Relaxed structures from a DFT study of In on Hf's site in HfSiO4 (I41/amd)

They can include metastable forms and reference structures, such as a clean host or a free molecule. Learned potentials proposed many of the starting structures, and made any amorphous part.

A periodic cell (Hf41InO168Si42, charge +1), relaxed in r2SCAN:
252
Lattice="-13.1625 0 5.9708 -6.5812 -13.1625 0 3.2906 3.2906 14.927" pbc="T T T"
Si -3.287 -4.946 0.75
O -6.565 -10.391 1.14
O -6.587 -12.783 1.173
O -9.881 -12.727 1.829
O -3.34 -6.165 1.84
O -3.286 -3.727 1.828
Si -6.592 -4.958 2.213
Hf -3.289 -1.64 2.234
Si -6.583 -11.567 2.252
O -1.219 -1.659 2.648
O -5.325 -8.229 2.668
O -5.365 -1.638 2.653
O -7.857 -8.236 2.793
O -11.959 -11.499 3.329
O -7.801 -11.524 3.328
O -7.8 -4.96 3.306
O -5.376 -4.958 3.301
Hf -9.879 -11.513 3.736
Hf -9.873 -4.935 3.729
Hf -3.303 -4.916 3.73
Si -6.582 -1.647 3.733
Si -6.556 -8.23 3.761
O -9.868 -2.861 4.144
O -3.3 -2.858 4.139
O -3.296 -0.425 4.141
O -9.915 -9.446 4.162
O -9.91 -7.004 4.159
O -3.257 -7.01 4.19
O -13.234 -9.431 4.835
O -6.533 -9.449 4.834
O -13.241 -7.029 4.824
O -6.538 -7.011 4.835
O -6.581 -2.866 4.809
O -6.588 -0.43 4.814
O -0.002 -0.435 4.805
Hf -13.176 -11.528 5.229
Hf -6.585 -11.52 5.232
Si -9.886 -8.225 5.23
Hf -13.164 -4.937 5.218
Hf -6.584 -4.937 5.221
Si -9.87 -1.645 5.224
Si -3.295 -1.64 5.219
O -17.675 -11.505 5.63
O -15.251 -11.483 5.645
O -11.103 -11.514 5.646
O -8.665 -11.511 5.637
O -11.094 -4.941 5.641
O -8.655 -4.939 5.632
O -4.507 -4.933 5.625
O -2.072 -4.928 5.63
O -11.113 -8.224 6.307
O -8.666 -8.225 6.303
O -4.498 -8.227 6.333
O -11.086 -1.65 6.304
O -8.654 -1.642 6.306
O -4.51 -1.64 6.301
O -2.077 -1.644 6.294
O -15.614 -8.203 6.36
Si -16.47 -11.486 6.724
Si -9.88 -11.512 6.718
Hf -13.144 -8.233 6.707
Hf -6.579 -8.224 6.73
Si -9.871 -4.936 6.714
Si -3.29 -4.934 6.705
Hf -13.162 -1.671 6.714
Hf -6.581 -1.647 6.721
O -13.191 -10.291 7.137
O -6.589 -10.295 7.136
O -13.182 -6.177 7.128
O -6.571 -6.148 7.141
O -13.167 -3.741 7.122
O -6.569 -3.719 7.135
O -6.589 0.434 7.129
O 0.001 0.439 7.119
O -16.52 -10.264 7.809
O -9.877 -10.296 7.797
O -9.869 -6.154 7.793
O -3.293 -6.15 7.79
O -9.866 -3.719 7.793
O -3.297 -3.718 7.785
O -3.296 0.434 7.8
O -9.875 0.452 7.798
Si -13.173 -11.515 8.213
Si -6.584 -11.514 8.209
Hf -9.859 -8.225 8.217
Hf -3.288 -8.234 8.227
Si -13.17 -4.954 8.204
Si -6.572 -4.932 8.219
Hf -9.869 -1.641 8.203
Hf -3.288 -1.639 8.2
Hf -16.406 -8.216 8.36
O -14.357 -8.234 8.605
O -11.939 -8.234 8.611
O -7.794 -8.213 8.627
O -5.366 -8.226 8.626
O -11.941 -1.656 8.618
O -5.358 -1.652 8.621
O -7.792 -1.639 8.626
O -1.217 -1.611 8.594
O -18.532 -11.546 9.306
O -14.39 -11.514 9.29
O -11.953 -11.511 9.288
O -14.39 -4.953 9.279
O -11.949 -4.949 9.277
O -7.788 -4.931 9.297
O -5.357 -4.932 9.312
O -1.22 1.644 9.288
O 1.217 1.652 9.285
Hf -16.464 -11.533 9.714
Si -13.14 -8.234 9.702
Si -6.578 -8.215 9.708
Hf -9.867 -4.934 9.692
Hf -3.28 -4.937 9.659
Si -13.161 -1.651 9.693
Si -6.572 -1.646 9.702
Si 0.002 -1.619 9.668
Hf -3.293 1.645 9.701
O -9.869 -9.442 10.115
O -9.868 -7.01 10.111
O -3.328 -7.015 10.12
O -9.863 -2.862 10.107
O -3.244 -2.872 10.108
O -9.864 -0.431 10.108
O -3.319 -0.435 10.126
O -16.416 -9.442 10.162
O -13.163 -9.448 10.778
O -6.59 -9.434 10.781
O -13.162 -7.016 10.769
O -6.564 -6.998 10.788
O -13.162 -2.867 10.768
O -6.569 -2.859 10.786
O -6.55 -0.435 10.791
O 0.012 -0.412 10.763
Si -16.436 -8.227 11.247
Si -9.866 -8.224 11.194
Si -3.301 -8.245 11.193
Hf -13.159 -4.936 11.173
Hf -6.584 -4.926 11.209
Si -3.273 -1.661 11.193
Si -9.863 -1.649 11.188
Hf -6.581 1.642 11.197
Hf 0.004 1.664 11.188
O -2.032 -5.082 11.504
O -17.665 -11.52 11.609
O -15.232 -11.531 11.612
O -11.084 -4.934 11.59
O -8.651 -4.936 11.602
O 2.076 1.642 11.6
O -4.506 1.65 11.61
O -2.072 1.651 11.607
O -4.465 -4.831 11.673
O -4.518 -8.268 12.268
O -15.219 -8.226 12.307
O -11.084 -8.227 12.269
O -8.652 -8.219 12.274
O -4.458 -1.749 12.321
O -11.081 -1.642 12.262
O -8.647 -1.643 12.268
O -2.053 -1.599 12.264
Si -3.194 -5.115 12.613
Hf 0.021 -1.593 12.647
Hf -13.148 -8.233 12.691
Hf -6.582 -8.224 12.693
Si -9.874 -4.933 12.676
Hf -13.159 -1.636 12.666
Hf -6.58 -1.648 12.692
Si -9.868 1.642 12.69
Si -3.287 1.67 12.683
O -13.16 -10.307 13.099
O -6.587 -10.291 13.1
O -13.151 -6.155 13.07
O -6.582 -6.145 13.101
O -13.15 -3.71 13.07
O -6.613 -3.718 13.101
O -6.565 0.423 13.103
O 0.009 0.448 13.093
O -3.359 -6.234 13.721
O -2.658 -3.822 13.673
O -16.448 -10.303 13.766
O -9.868 -10.287 13.771
O -9.882 -6.149 13.756
O -9.877 -3.716 13.754
O -9.867 0.427 13.768
O -3.29 0.451 13.771
Si -13.156 -4.931 14.131
Hf -3.303 -8.273 14.191
Hf -9.868 -8.216 14.178
Si -6.627 -4.932 14.181
Hf -9.867 -1.645 14.17
Hf -3.261 -1.551 14.198
Si -6.575 1.642 14.182
Si -0.001 1.658 14.181
O -14.374 -8.223 14.602
O -11.943 -8.235 14.585
O -7.803 -8.213 14.598
O -5.375 -8.234 14.596
O -1.677 -4.459 14.632
O -5.356 -1.652 14.587
O -11.941 -1.624 14.567
O -7.789 -1.65 14.588
O -1.199 -1.622 14.579
O -14.373 -4.932 15.201
O -11.946 -4.936 15.22
O -7.841 -4.944 15.26
O -5.45 -4.89 15.286
O -7.793 1.641 15.259
O -5.358 1.648 15.26
O -1.219 1.65 15.259
O 1.214 1.644 15.26
Si -13.153 -8.236 15.672
Si -6.588 -8.219 15.679
Hf -9.877 -4.937 15.66
Si -6.574 -1.65 15.672
Hf -9.869 1.638 15.667
Hf -3.29 1.674 15.688
In -3.459 -5.027 15.831
O -3.325 -2.829 15.994
O -16.447 -9.451 16.076
O -9.875 -9.432 16.094
O -9.88 -7.005 16.083
O -9.879 -2.867 16.079
O -9.858 -0.434 16.077
O -3.282 -0.414 16.086
O -13.136 -7.014 16.74
O -13.174 -2.848 16.688
O -6.572 -0.43 16.749
O -13.157 -9.448 16.755
O -6.584 -7.002 16.76
O -6.599 -2.859 16.762
Hf -13.134 -4.929 17.064
Si -9.88 -8.214 17.171
Hf -6.616 -4.928 17.192
Si -9.863 -1.649 17.155
Hf -6.581 1.642 17.165
O -11.095 -4.965 17.548
O -8.674 -4.935 17.6
O -8.653 1.634 17.575
O -4.507 1.648 17.579
O -15.24 -8.24 18.235
O -8.657 -1.663 18.247
O -11.082 -1.631 18.231
O -11.097 -8.219 18.253
Hf -13.173 -8.232 18.656
Si -9.906 -4.944 18.655
Si -9.871 1.63 18.651
O -13.065 -3.671 18.925
O -13.235 -6.13 19.042
O -6.581 2.865 19.074
O -9.874 0.414 19.731
O -9.87 2.838 19.738
Si -13.25 -4.84 19.989
O -11.944 -1.666 20.565

A periodic cell (Hf41InO168Si42, charge -3), relaxed in r2SCAN:
252
Lattice="-13.1625 0 5.9708 -6.5812 -13.1625 0 3.2906 3.2906 14.927" pbc="T T T"
O -4.461 -8.219 0.375
Si -3.286 -4.945 0.743
O -6.587 -10.311 1.133
O -6.586 -12.741 1.177
O -9.867 -12.736 1.813
O -3.25 -6.157 1.824
O -3.327 -3.727 1.819
Si -6.59 -11.497 2.23
Hf -3.324 -1.649 2.223
Si -6.58 -4.634 2.338
O -5.354 -1.678 2.582
O -1.222 -1.66 2.651
O -7.847 -8.218 2.766
O -5.315 -8.218 2.769
O -11.938 -11.534 3.304
O -7.803 -11.513 3.321
Si -6.574 -2.542 3.323
O -7.841 -5.126 3.378
O -5.322 -5.131 3.382
Hf -9.888 -11.526 3.731
Hf -9.841 -4.966 3.743
Hf -3.324 -4.964 3.743
Si -6.582 -8.227 3.766
O -9.84 -2.874 4.142
O -3.321 -2.875 4.145
O -3.281 -0.435 4.136
O -9.891 -9.464 4.165
O -9.926 -7.025 4.168
O -3.235 -7.02 4.172
O -6.582 -9.463 4.838
O -13.153 -9.439 4.816
O -13.154 -6.999 4.801
O 0 -0.433 4.806
O -6.582 -7.058 4.904
O -6.577 -2.892 4.921
O -6.582 -0.4 4.946
Hf -13.164 -11.653 5.239
Hf -6.585 -11.518 5.214
Si -9.884 -8.244 5.234
Hf -13.155 -4.935 5.222
Si -9.867 -1.653 5.216
Si -3.296 -1.651 5.214
Hf -6.581 -4.99 5.274
O -17.667 -11.524 5.64
O -15.248 -11.511 5.645
O -11.076 -11.522 5.642
O -8.644 -11.524 5.647
O -8.66 -4.956 5.68
O -4.5 -4.957 5.683
O -11.093 -4.93 5.653
O -2.063 -4.932 5.658
O -15.217 -8.23 6.289
O -11.088 -8.233 6.328
O -8.664 -8.239 6.315
O -4.494 -8.235 6.322
O -11.098 -1.652 6.288
O -8.689 -1.655 6.329
O -4.473 -1.651 6.328
O -2.062 -1.651 6.284
Hf -6.583 -1.573 6.603
Si -16.457 -11.513 6.723
Si -9.867 -11.517 6.715
Hf -13.17 -8.244 6.7
Hf -6.582 -8.237 6.729
Si -9.884 -4.936 6.734
Si -3.276 -4.939 6.738
Hf -13.162 -1.636 6.716
O -6.572 -10.308 7.139
O -13.159 -6.153 7.13
O -13.16 -3.718 7.131
O 0.011 0.422 7.13
O -13.164 -10.27 7.165
O -6.582 -6.165 7.176
O -6.583 -3.718 7.153
O -6.591 0.45 7.223
O -16.448 -10.305 7.814
O -9.866 -10.301 7.799
O -9.882 -6.152 7.814
O -3.274 -6.156 7.817
O -9.888 -3.724 7.817
O -3.273 -3.723 7.816
O -9.878 0.434 7.805
O -3.284 0.435 7.8
Si -13.17 -11.473 8.239
Hf -16.47 -8.221 8.213
Hf -9.881 -8.222 8.211
Hf -3.286 -8.226 8.221
Si -13.167 -4.937 8.208
Si -6.583 -4.917 8.225
Hf -9.862 -1.643 8.203
Hf -3.308 -1.644 8.207
Si 0.012 1.637 8.207
O -14.381 -8.222 8.623
O -11.941 -8.213 8.641
O -7.8 -8.225 8.63
O -5.36 -8.228 8.634
O -11.945 -1.646 8.622
O -7.822 -1.634 8.641
O -5.349 -1.63 8.64
O -1.217 -1.644 8.616
O -18.536 -11.511 9.293
O -14.385 -11.481 9.323
O -11.945 -11.477 9.307
O -14.376 -4.93 9.294
O -11.949 -4.937 9.291
O -7.8 -4.933 9.309
O -5.363 -4.934 9.304
O -1.207 1.642 9.278
O 1.226 1.643 9.29
Hf -16.463 -11.512 9.707
Hf -9.869 -11.506 9.686
Si -13.171 -8.215 9.7
Si -6.581 -8.219 9.705
Hf -9.876 -4.927 9.71
Hf -3.287 -4.925 9.72
Si -13.167 -1.647 9.693
Si -6.586 -1.633 9.684
Si -0.003 -1.646 9.698
O -16.435 -9.46 10.145
O -9.865 -9.425 10.11
O -9.868 -6.996 10.122
O -3.286 -7.011 10.126
O -9.878 -2.86 10.127
O -3.286 -2.847 10.113
O -9.88 -0.421 10.123
O -3.284 -0.408 10.114
O -13.168 -9.426 10.787
O -6.582 -9.44 10.774
O -13.169 -7.002 10.787
O -6.578 -7.003 10.783
O -13.156 -2.86 10.781
O -6.589 -2.851 10.775
O -6.587 -0.415 10.771
O 0.005 -0.422 10.767
Hf -13.17 -11.509 11.19
Si -16.442 -8.237 11.209
Si -9.867 -8.214 11.195
Si -3.281 -8.231 11.203
Hf -13.172 -4.93 11.186
Hf -6.576 -4.921 11.202
Si -9.874 -1.638 11.197
Si -3.288 -1.628 11.194
Hf 0.014 1.648 11.182
O -17.675 -11.521 11.616
O -15.242 -11.522 11.621
O -11.095 -4.932 11.611
O -8.662 -4.93 11.618
O -4.506 -4.912 11.596
O -2.075 -4.916 11.592
O -4.508 1.693 11.576
O -2.063 1.694 11.566
O 2.089 1.656 11.604
O -4.521 -1.625 12.244
O -2.055 -1.628 12.245
O -15.23 -8.231 12.297
O -11.087 -8.211 12.268
O -8.648 -8.208 12.269
O -4.513 -8.248 12.258
O -11.091 -1.641 12.276
O -8.66 -1.639 12.277
Si -3.283 1.685 12.637
Hf -13.16 -8.218 12.685
Hf -6.569 -8.217 12.686
Si -9.88 -4.927 12.692
Si -3.289 -4.928 12.693
Hf -13.167 -1.646 12.683
Hf -6.573 -1.641 12.678
Hf -0.004 -1.647 12.688
Si -9.878 1.644 12.694
O -13.182 -10.289 13.087
O -6.561 -10.293 13.078
O -13.161 -6.149 13.104
O -6.575 -6.144 13.1
O -13.158 -3.717 13.103
O -6.595 -3.719 13.094
O -6.589 0.44 13.082
O 0.017 0.44 13.074
O -9.865 -10.258 13.715
O -3.291 -6.207 13.661
O -3.29 -3.682 13.719
O -3.28 0.461 13.667
O -16.454 -10.303 13.773
O -9.886 -6.144 13.768
O -9.886 -3.71 13.766
O -9.88 0.428 13.773
Hf -9.869 -8.203 14.186
Hf -3.285 -8.182 14.193
Si -13.159 -4.932 14.183
Si -6.59 -4.929 14.189
Hf -9.874 -1.645 14.184
Hf -3.29 -1.638 14.205
Si -6.595 1.654 14.162
Si 0.022 1.653 14.157
O -14.375 -8.226 14.599
O -11.948 -8.218 14.586
O -7.797 -8.215 14.588
O -5.374 -8.229 14.582
O -5.404 -1.655 14.551
O -11.948 -1.646 14.592
O -7.816 -1.635 14.6
O -1.177 -1.649 14.555
O -7.834 -4.942 15.238
O -7.801 1.637 15.248
O 1.223 1.636 15.247
O -5.367 1.684 15.209
O -1.207 1.679 15.206
O -14.374 -4.934 15.26
O -11.945 -4.934 15.261
O -5.42 -4.922 15.301
Hf -3.285 1.686 15.576
Si -13.157 -8.225 15.676
Si -6.581 -8.222 15.672
Hf -9.872 -4.935 15.692
In -3.293 -4.797 15.729
Si -6.584 -1.656 15.669
Hf -9.857 1.643 15.685
O -3.303 -0.365 15.851
O -9.874 -9.418 16.048
O -16.444 -9.442 16.083
O -9.878 -7.008 16.098
O -9.878 -2.857 16.088
O -3.286 -2.644 16.112
O -9.877 -0.428 16.088
O -13.155 -9.445 16.744
O -13.16 -2.862 16.747
O -6.626 -2.869 16.749
O -6.543 -0.435 16.742
O -13.159 -7.006 16.75
O -6.593 -7.015 16.758
Si -9.875 -8.243 17.173
Hf -13.163 -4.936 17.175
Hf -6.567 -4.936 17.172
Si -9.87 -1.643 17.172
Hf -6.533 1.641 17.157
O -4.508 1.609 17.513
O -11.088 -4.932 17.584
O -8.661 -4.939 17.57
O -8.645 1.64 17.577
O -15.219 -8.252 18.235
O -11.101 -8.235 18.234
O -11.091 -1.642 18.243
O -8.656 -1.635 18.246
Hf -13.151 -8.236 18.669
Si -9.867 -4.946 18.667
Si -9.857 1.656 18.662
O -13.174 -6.151 19.07
O -13.156 -3.725 19.067
O -6.582 2.853 19.065
O -9.872 0.433 19.734
O -9.87 2.87 19.741
Si -13.162 -4.937 20.16
O -11.929 -1.637 20.569

A periodic cell (Hf41InO168Si42, charge -2, atomic moments summing to 0.8 μB), relaxed in r2SCAN:
252
Lattice="-13.1625 0 5.9708 -6.5812 -13.1625 0 3.2906 3.2906 14.927" pbc="T T T"
O -4.346 -8.228 0.392
Si -3.29 -4.936 0.747
O -6.58 -10.464 1.102
O -6.58 -12.858 1.224
O -9.86 -12.74 1.82
O -3.272 -6.137 1.844
O -3.301 -3.714 1.822
Si -6.58 -11.592 2.24
Si -6.583 -4.863 2.239
Hf -3.29 -1.645 2.242
O -1.224 -1.688 2.664
O -5.356 -1.602 2.665
O -7.891 -8.227 2.846
O -5.262 -8.229 2.848
O -11.949 -11.529 3.317
O -7.794 -11.541 3.333
O -7.797 -4.911 3.332
O -5.369 -4.914 3.333
Hf -9.871 -11.51 3.731
Hf -9.874 -4.943 3.731
Hf -3.295 -4.943 3.732
Si -6.579 -1.627 3.733
Si -6.577 -8.228 3.768
O -9.871 -2.863 4.141
O -3.296 -2.864 4.15
O -3.282 -0.428 4.148
O -9.92 -9.464 4.178
O -9.92 -6.99 4.179
O -3.232 -6.99 4.181
O -13.117 -9.449 4.8
O -13.117 -7.003 4.801
O -6.579 -2.848 4.808
O -6.582 -0.42 4.824
O -0.003 -0.443 4.81
O -6.576 -9.449 4.862
O -6.577 -7.006 4.861
Hf -13.158 -11.51 5.225
Hf -6.581 -11.513 5.223
Si -9.871 -8.227 5.225
Hf -13.16 -4.945 5.221
Hf -6.585 -4.94 5.222
Si -9.871 -1.651 5.224
Si -3.29 -1.645 5.224
O -17.651 -11.536 5.621
O -15.226 -11.512 5.646
O -11.09 -11.534 5.644
O -8.653 -11.516 5.644
O -11.091 -4.92 5.645
O -8.657 -4.933 5.644
O -4.51 -4.934 5.643
O -2.072 -4.921 5.648
O -15.116 -8.228 6.24
O -11.07 -8.228 6.328
O -8.652 -8.228 6.307
O -4.494 -8.228 6.31
O -11.083 -1.665 6.306
O -8.654 -1.648 6.303
O -4.506 -1.642 6.305
O -2.075 -1.648 6.306
Si -16.451 -11.519 6.718
Si -9.871 -11.519 6.717
Hf -13.136 -8.231 6.726
Hf -6.577 -8.227 6.719
Si -9.874 -4.934 6.72
Si -3.294 -4.933 6.719
Hf -13.164 -1.674 6.708
Hf -6.583 -1.644 6.711
O -13.145 -10.308 7.133
O -6.58 -10.304 7.147
O -13.148 -6.161 7.135
O -6.589 -6.15 7.144
O -13.166 -3.738 7.128
O -6.589 -3.716 7.127
O -6.582 0.424 7.138
O 0.001 0.425 7.13
O -16.433 -10.32 7.816
O -9.869 -10.305 7.8
O -9.873 -6.151 7.8
O -3.293 -6.152 7.795
O -9.868 -3.722 7.804
O -3.298 -3.715 7.795
O -9.876 0.418 7.79
O -3.289 0.428 7.795
Si -13.159 -11.521 8.213
Hf -16.476 -8.228 8.207
Hf -9.867 -8.227 8.207
Hf -3.289 -8.228 8.21
Si -13.163 -4.947 8.211
Si -6.59 -4.93 8.209
Hf -9.877 -1.647 8.211
Hf -3.292 -1.645 8.214
Si 0.001 1.638 8.213
O -14.368 -8.233 8.617
O -11.932 -8.232 8.646
O -7.799 -8.226 8.624
O -5.364 -8.231 8.625
O -11.938 -1.688 8.638
O -7.8 -1.649 8.618
O -5.369 -1.643 8.62
O -1.216 -1.642 8.62
O -18.528 -11.543 9.303
O -14.372 -11.524 9.293
O -11.943 -11.517 9.291
O -14.374 -4.934 9.295
O -11.945 -4.942 9.289
O -7.803 -4.929 9.293
O -5.371 -4.927 9.277
O -1.216 1.633 9.291
O 1.217 1.641 9.291
Hf -16.453 -11.51 9.703
Si -13.167 -8.232 9.704
Si -6.582 -8.23 9.701
Hf -9.873 -4.935 9.707
Hf -3.296 -4.936 9.702
Si -13.164 -1.663 9.703
Si -6.586 -1.643 9.699
Si 0 -1.643 9.7
Hf -3.289 1.644 9.702
O -9.862 -9.444 10.118
O -9.866 -7.01 10.117
O -3.292 -7.021 10.11
O -9.866 -2.863 10.122
O -3.293 -2.85 10.11
O -9.867 -0.43 10.112
O -3.293 -0.423 10.098
O -16.394 -9.465 10.152
O -6.597 -9.451 10.773
O -13.165 -9.447 10.787
O -13.167 -7.015 10.785
O -6.582 -7.011 10.775
O -13.162 -2.871 10.792
O -6.586 -2.859 10.775
O -6.595 -0.425 10.773
O 0.014 -0.424 10.773
Si -16.438 -8.227 11.199
Si -9.868 -8.227 11.195
Si -3.29 -8.24 11.191
Hf -13.169 -4.939 11.193
Hf -6.579 -4.934 11.196
Si -9.869 -1.641 11.195
Si -3.292 -1.632 11.193
Hf -6.584 1.641 11.196
Hf 0.001 1.643 11.2
O -17.668 -11.524 11.613
O -15.232 -11.534 11.616
O -11.1 -4.937 11.597
O -8.671 -4.936 11.611
O -4.514 -4.935 11.558
O -2.073 -4.936 11.558
O -4.507 1.645 11.606
O -2.077 1.642 11.605
O 2.077 1.651 11.605
O -4.528 -8.284 12.238
O -4.528 -1.588 12.24
O -2.056 -1.588 12.24
O -15.228 -8.227 12.294
O -11.091 -8.229 12.266
O -8.655 -8.222 12.276
O -11.09 -1.636 12.269
O -8.657 -1.64 12.278
Hf -13.161 -8.229 12.69
Hf -6.573 -8.225 12.687
Si -9.892 -4.934 12.687
Si -3.293 -4.936 12.654
Hf -13.162 -1.645 12.683
Hf -6.574 -1.646 12.687
Hf -0.008 -1.648 12.688
Si -9.87 1.64 12.688
Si -3.291 1.642 12.689
O -13.163 -10.3 13.101
O -6.591 -10.305 13.097
O -13.163 -6.152 13.098
O -6.604 -6.149 13.085
O -13.16 -3.719 13.1
O -6.604 -3.72 13.084
O -6.589 0.434 13.099
O 0.009 0.432 13.096
O -3.293 -6.252 13.572
O -3.292 -3.62 13.572
O -16.451 -10.305 13.764
O -9.874 -10.287 13.751
O -9.918 -6.157 13.754
O -9.919 -3.709 13.752
O -9.875 0.426 13.77
O -3.291 0.439 13.774
Hf -9.872 -8.217 14.178
Hf -3.29 -8.202 14.182
Si -13.171 -4.936 14.177
Si -6.654 -4.934 14.177
Hf -3.291 -1.671 14.184
Hf -9.874 -1.649 14.181
Si -6.583 1.646 14.181
Si -0.001 1.645 14.18
O -14.376 -8.23 14.597
O -11.948 -8.226 14.588
O -7.806 -8.219 14.6
O -5.382 -8.245 14.574
O -11.95 -1.642 14.587
O -7.808 -1.649 14.6
O -5.384 -1.626 14.575
O -1.199 -1.626 14.576
O -14.391 -4.935 15.241
O -7.921 -4.933 15.188
O -11.966 -4.936 15.266
O -5.525 -4.934 15.314
O -7.801 1.646 15.258
O 1.214 1.63 15.259
O -5.369 1.658 15.259
O -1.215 1.66 15.259
Si -13.159 -8.228 15.674
Si -6.58 -8.226 15.673
Hf -9.899 -4.931 15.685
In -3.29 -4.939 15.675
Si -6.583 -1.643 15.673
Hf -9.871 1.645 15.672
Hf -3.29 1.673 15.665
O -3.292 -2.701 16.03
O -16.451 -9.45 16.068
O -9.877 -9.424 16.08
O -9.888 -7.004 16.088
O -9.89 -2.852 16.084
O -9.878 -0.424 16.088
O -3.291 -0.307 16.151
O -13.149 -9.446 16.748
O -13.161 -7.01 16.748
O -13.165 -2.86 16.746
O -6.576 -0.417 16.744
O -6.598 -7.026 16.768
O -6.599 -2.843 16.769
Si -9.876 -8.218 17.169
Hf -13.171 -4.936 17.169
Hf -6.552 -4.935 17.161
Si -9.878 -1.64 17.167
Hf -6.575 1.648 17.169
O -11.087 -4.932 17.596
O -8.653 -4.933 17.56
O -8.654 1.647 17.576
O -4.512 1.687 17.591
O -15.217 -8.282 18.212
O -11.092 -1.647 18.247
O -8.659 -1.631 18.242
O -11.089 -8.223 18.25
Hf -13.17 -8.226 18.66
Si -9.848 -4.935 18.655
Si -9.87 1.649 18.66
O -13.145 -6.151 19.059
O -13.147 -3.721 19.06
O -6.579 2.858 19.075
O -9.873 0.418 19.724
O -9.87 2.853 19.746
Si -13.091 -4.937 20.152
O -11.938 -1.654 20.571

A periodic cell (Hf15InO64Si16, charge -3), relaxed in r2SCAN:
96
Lattice="6.5812 -6.5812 5.9708 6.5812 6.5812 5.9708 -6.5812 -6.5812 5.9708" pbc="T T T"
O -1.173 -1.657 2.609
O 1.242 -1.653 2.669
Si 0.013 -1.655 3.717
Hf 3.308 1.625 3.721
O 3.3 -2.878 4.156
O 3.302 -0.43 4.156
O -0.025 -2.879 4.791
O -0.029 -0.433 4.791
Hf 0.003 -4.96 5.235
Si 3.265 -1.654 5.227
O -4.485 -4.91 5.632
O 2.08 -4.932 5.634
O 4.514 -4.934 5.628
O 2.079 1.62 5.635
O 4.513 1.627 5.625
O -2.059 -4.968 5.65
O 2.004 -1.652 6.262
O 4.423 -1.656 6.361
Si -3.278 -4.937 6.72
Si 3.301 -4.934 6.702
Hf -0.139 -1.654 6.665
Si 3.301 1.624 6.702
Hf 6.621 4.927 6.719
In 6.522 -1.654 6.803
O 6.599 -6.183 7.145
O 0.031 -6.127 7.13
O 6.582 -3.774 7.121
O -0.012 -3.715 7.128
O 6.571 0.465 7.12
O 6.603 2.874 7.145
O -3.298 -6.159 7.785
O 3.322 -6.158 7.761
O -3.269 -3.749 7.824
O 3.287 -3.734 7.789
O 3.292 0.424 7.788
O 3.321 2.848 7.76
Hf -3.155 -8.236 8.199
Hf 3.354 -8.236 8.174
Si 6.598 -4.957 8.212
Si 0.011 -4.931 8.215
Hf 3.265 -1.655 8.197
Si 6.597 1.647 8.21
O -1.25 -8.234 8.477
O 1.275 -8.238 8.514
O -1.219 -1.656 8.609
O 1.205 -1.654 8.609
O 5.307 -1.659 8.744
O 7.847 -1.655 8.843
O -1.21 -4.914 9.28
O 1.241 -4.931 9.272
O 5.382 -4.927 9.287
O 7.808 -4.949 9.298
O 5.384 1.62 9.288
O 7.808 1.635 9.295
Hf 3.316 -4.971 9.695
Si 0 -1.655 9.692
Hf 9.891 1.649 9.692
Hf 3.316 1.66 9.693
Si 6.555 -1.656 9.785
O 3.46 -9.497 10.073
Si 0.867 -8.238 10.107
O 3.458 -6.977 10.073
O 3.234 -2.883 10.101
O 9.921 -2.89 10.141
O 3.238 -0.427 10.1
O 9.923 -0.42 10.141
O 0.016 -9.517 10.714
O 0.018 -6.956 10.712
O 0.004 -2.877 10.767
O 6.541 -2.892 10.838
O 0.003 -0.433 10.767
O 6.538 -0.419 10.836
Si 2.972 -8.236 11.112
Hf 0.01 -11.479 11.2
Hf 0.009 -4.995 11.2
Hf 6.582 -4.932 11.206
Si 3.253 -1.655 11.159
Si 9.879 -1.655 11.193
O 2.095 -4.984 11.606
O 4.521 -4.92 11.619
O 4.393 -8.241 12.216
O 2.058 -1.652 12.248
O 4.486 -1.655 12.189
O 8.668 -1.654 12.253
O 11.11 -1.655 12.264
O 2.08 -8.216 12.543
Si 3.304 -4.953 12.691
Hf 6.519 -1.655 12.815
O 6.566 -6.176 13.099
O 6.611 -3.764 13.102
O 3.323 -6.137 13.799
O 3.281 -3.729 13.755
Hf 3.266 -8.233 14.187
Si 6.591 -4.96 14.186
O 7.823 -4.962 15.241
O 5.373 -4.975 15.254
